Tetragonal TiPt7 from first principles

The starting structure is a calculated one from the Alexandria database (agm005548077).

Our DFT code relaxed the cell in r2SCAN, with our DFT code's soft PAW datasets, plane waves to 500 eV, Gaussian smearing of 0.1 eV. That geometry also served for the hybrid HSE06 (our DFT code). A copy was also relaxed with PBEsol (our DFT code) and the machine-learned potential MACE-MPA-0.

Computing times, on virtual CPUs of a shared AMD EPYC server
Method | k-points | One run
r2SCAN (our DFT code) | 9×9×5 | 2 min on 1 CPU
r2SCAN (VASP) | 9×9×5 | not given
PBEsol (our DFT code) | 9×9×5 | 67 s on 1 CPU
r2SCAN+SOC (our DFT code) | 9×9×5 | 95 s on 4 CPUs
HSE06 (our DFT code) | 9×9×5 | 2.7 min on 8 CPUs
MACE-MPA-0 | n/a | under 1 s on 1 CPU
PBEsol+DMFT (w2dynamics) | 10×10×10 | not given
One run is the wall time to compute the 8-atom cell from scratch, at fixed geometry with those k-points, plus any analysis of its bands, orbitals and charges, which differs between methods. DMFT's k-points and times are for primitive cells, which can have fewer atoms, and one run covers its bands and all the iterations of its loop.

HSE06 tends to make a metal's bands too wide and its moments too large, so a GGA is often nearer to measurement. The density of states is a broadened average over interpolated bands, and can be 20% or more from the value at the Fermi level itself.

data_TiPt7
_symmetry_space_group_name_H-M 'I4/mmm'
_symmetry_Int_Tables_number 139
_cell_length_a 3.928
_cell_length_b 3.928
_cell_length_c 15.742
_cell_angle_alpha 90
_cell_angle_beta 90
_cell_angle_gamma 90
loop_
_atom_site_label
_atom_site_fract_x
_atom_site_fract_y
_atom_site_fract_z
Ti1 0 0 0
Pt1 0 0 0.5
Pt2 0 0 0.2541
Pt3 0 0.5 0.1202

Property | r2SCAN | HSE06 | PBEsol | MACE-MPA-0
Formation energy (eV/atom) | −0.510 | n/a | −0.486 | −0.475
Volume per atom (Å³) | 15.18 | n/a | 14.92 | 15.45
Bulk modulus (GPa) | n/a | n/a | 275 | 250
Density of states at E_F (states/eV per atom) | 0.83 | 0.62 | 0.87 | n/a
Shear modulus (GPa) | n/a | n/a | 95 | 83
Debye temperature from elasticity (K) | n/a | n/a | 298 | 280
Highest phonon at Γ (cm⁻¹) | n/a | n/a | 230 | 211

It has no band gap in r2SCAN, and the states at the Fermi level are mainly Pt d. It has none in HSE06 either. The force field MEAM disagrees on the highest TO phonon at Γ, giving 295 cm⁻¹. Dynamical mean-field theory (PBEsol+DMFT in w2dynamics; U = 3.7 eV and J = 0.57 eV on Ti d) describes the paramagnet at 600 K. Such results depend on U and J. The paramagnet is a Fermi liquid. It has a mass enhancement of 1.0 and no large unscreened d moment.

At 0 K, PBEsol finds no imaginary vibration at the zone centre.